Relaxed structures: Ba2LaRuO6

In Ba2LaRuO6, every La atom was replaced by Sc, Y or Ce. Each began in the structure of Ba2LaRuO6, and the atoms and the lattice relaxed within its symmetry.

Ba2LaRuO6 (R-3), spin-polarized, relaxed in PBEsol (VASP):
{"group": "R-3", "cell": {"a": 6.054, "c": 14.588}, "sites": [["Ba", "6c", 0, 0, 0.252], ["La", "3a", 0, 0, 0], ["O", "18f", 0.0323, 0.5592, 0.2436], ["Ru", "3b", 0, 0, 0.5]]}

Ba2ScRuO6 (Fm-3m), spin-polarized, relaxed in PBEsol (VASP):
{"group": "Fm-3m", "cell": {"a": 8.11}, "sites": [["Ba", "8c", 0.25, 0.25, 0.25], ["O", "24e", 0, 0, 0.2585], ["Ru", "4b", 0, 0, 0.5], ["Sc", "4a", 0, 0, 0]]}

Ba2YRuO6 (Fm-3m), spin-polarized, relaxed in PBEsol (VASP):
{"group": "Fm-3m", "cell": {"a": 8.314}, "sites": [["Ba", "8c", 0.25, 0.25, 0.25], ["O", "24e", 0, 0, 0.2654], ["Ru", "4b", 0, 0, 0.5], ["Y", "4a", 0, 0, 0]]}

Ba2ScRuO6 (R-3m), held on the lattice of Ba2LaRuO6, spin-polarized, relaxed in PBEsol (VASP):
{"group": "R-3m", "cell": {"a": 6.054, "c": 14.588}, "sites": [["Ba", "6c", 0, 0, 0.2509], ["O", "18h", 0.0161, 0.5081, 0.2465], ["Ru", "3b", 0, 0, 0.5], ["Sc", "3a", 0, 0, 0]]}
